Relaxed structures: CdS

Films of CdS with (10-10) faces were cut to different thicknesses. Each has the bulk's composition, and bare surfaces. The in-plane lattice was held at the bulk's, and all atoms relaxed.

The (10-10) surface of CdS (P63mc), 18.1 Å film, relaxed in PBE:
20
Lattice="4.1965 0 0 0 6.8285 0 0 0 28.7186" pbc="T T F"
S 2.098 4.176 6.303
Cd 2.098 6.49 7.047
Cd 0 3.497 7.549
S 0 0.879 7.736
S 0 4.303 10.054
Cd 0 0.042 10.198
Cd 2.098 3.494 11.28
S 2.098 0.912 11.367
S 2.098 4.317 13.72
Cd 2.098 0.058 13.792
Cd 0 3.473 14.926
S 0 0.903 14.999
Cd 0 0.08 17.439
S 0 4.326 17.351
Cd 2.098 3.456 18.521
S 2.098 0.888 18.665
S 2.098 4.294 20.983
Cd 2.098 0.082 21.17
Cd 0 3.076 21.672
S 0 0.762 22.415
